Relaxed structures: Ge3Si5

In Ge3Si5, one Ge atom in 18 (site 5 of 6) was replaced by C or In. All runs used one cell of 48 atoms, in which the atoms and the lattice relaxed.

Ge3Si5 (R3m), relaxed in PBEsol (GPAW):
{"group": "R3m", "cell": {"a": 3.908, "c": 76.576}, "sites": [["Ge", "3a", 0, 0, 0.0637], ["Ge", "3a", 0, 0, 0.1871], ["Ge", "3a", 0, 0, 0.3117], ["Ge", "3a", 0, 0, 0.6564], ["Ge", "3a", 0, 0, 0.6884], ["Ge", "3a", 0, 0, 0.9365], ["Si", "3a", 0, 0, 0.0323], ["Si", "3a", 0, 0, 0.1556], ["Si", "3a", 0, 0, 0.2804], ["Si", "3a", 0, 0, 0.4077], ["Si", "3a", 0, 0, 0.4384], ["Si", "3a", 0, 0, 0.5311], ["Si", "3a", 0, 0, 0.5618], ["Si", "3a", 0, 0, 0.7816], ["Si", "3a", 0, 0, 0.8124], ["Si", "3a", 0, 0, 0.905]]}

C substituting for Ge (site 5 of 6) in Ge3Si5 (R3m), 1 in 18, relaxed in PBEsol (GPAW):
48
Lattice="-5.8152 3.3575 0 5.8151 3.3574 0.0001 -1.9386 -1.1192 -25.3005" pbc="T T T"
Ge 1.938 3.357 -24.016
Ge 0 0 -23.662
Ge -1.939 3.358 -23.662
Si -3.877 2.182 -22.969
Si 0.048 2.266 -22.969
Si 3.828 2.266 -22.969
Ge -3.877 2.201 -20.564
Ge 0.032 2.257 -20.564
Ge 3.844 2.257 -20.564
Si -1.919 1.13 -19.735
Si -3.877 4.454 -19.738
Si -0.02 4.488 -19.738
Si -1.929 1.125 -17.384
Si -3.877 4.466 -17.388
Si -0.01 4.482 -17.388
Si -5.814 3.357 -16.605
Si -1.939 3.359 -16.605
Si 1.937 3.357 -16.634
Si -5.813 3.356 -14.25
Si -1.939 3.36 -14.25
Si 1.936 3.356 -14.27
Si -3.874 2.233 -13.489
Si -0.001 2.238 -13.489
Si 3.874 2.243 -13.489
Ge -3.871 2.233 -11.081
Ge -0.004 2.236 -11.081
Ge 3.875 2.246 -11.081
Si -3.877 4.475 -10.267
Si -0.001 4.477 -10.267
Si -1.937 1.12 -10.23
Si -1.938 1.119 -7.868
Si -3.877 4.476 -7.921
Si -0.001 4.477 -7.921
Si -5.798 3.348 -7.137
Si 1.921 3.348 -7.139
Si -1.939 3.377 -7.137
Ge -5.787 3.341 -4.726
Ge 1.91 3.341 -4.727
Ge -1.938 3.39 -4.726
Si -3.829 2.211 -3.899
Si -0.047 2.211 -3.898
Si 3.877 2.293 -3.899
Ge -3.619 2.089 -1.496
Ge -0.258 2.09 -1.496
Ge 3.877 2.536 -1.496
C -1.938 1.119 -0.791
Ge 1.938 1.119 -0.78
Ge 0 4.477 -0.78

In substituting for Ge (site 5 of 6) in Ge3Si5 (R3m), 1 in 18, relaxed in PBEsol (GPAW):
48
Lattice="-5.8682 3.3883 -0.0002 5.8679 3.3879 0.0003 -1.957 -1.1299 -25.6862" pbc="T T T"
Ge 0 0 -23.986
Ge -1.957 3.388 -23.986
Ge 1.956 3.388 -23.85
Si -3.913 2.27 -23.133
Si -0.011 2.253 -23.133
Si -1.947 5.641 -23.132
Ge -0.019 2.248 -20.727
Ge -3.913 2.28 -20.727
Ge -1.938 5.636 -20.727
Si -1.968 1.122 -19.916
Si 1.956 1.143 -19.915
Si 0.011 4.51 -19.915
Si -1.962 1.126 -17.564
Si 1.956 1.136 -17.563
Si 0.005 4.514 -17.563
Si -0.001 0 -16.813
Si -1.956 3.388 -16.813
Si 1.956 3.388 -16.795
Si -0.001 0 -14.451
Si -1.957 3.387 -14.451
Si 1.956 3.388 -14.439
Si -3.914 2.261 -13.694
Si -0.001 2.258 -13.694
Si -1.956 5.644 -13.694
Ge -3.915 2.261 -11.284
Ge 0 2.259 -11.283
Ge -1.956 5.643 -11.283
Si -1.958 1.129 -10.483
Si 1.955 1.13 -10.467
Si 0 4.517 -10.467
Si -1.957 1.129 -8.135
Si 1.955 1.129 -8.112
Si -0.001 4.517 -8.112
Si -0.009 0.004 -7.368
Si -1.957 3.379 -7.368
Si 1.963 3.392 -7.366
Ge -0.015 0.008 -4.955
Ge -1.957 3.372 -4.955
Ge 1.969 3.396 -4.954
Si -3.935 2.271 -4.134
Si 0.021 2.271 -4.134
Si -1.957 5.621 -4.134
Ge -3.979 2.297 -1.746
Ge 0.066 2.297 -1.746
Ge -1.956 5.57 -1.746
Ge 1.956 1.129 -0.786
Ge 0 4.517 -0.786
In -1.957 1.129 -0.713
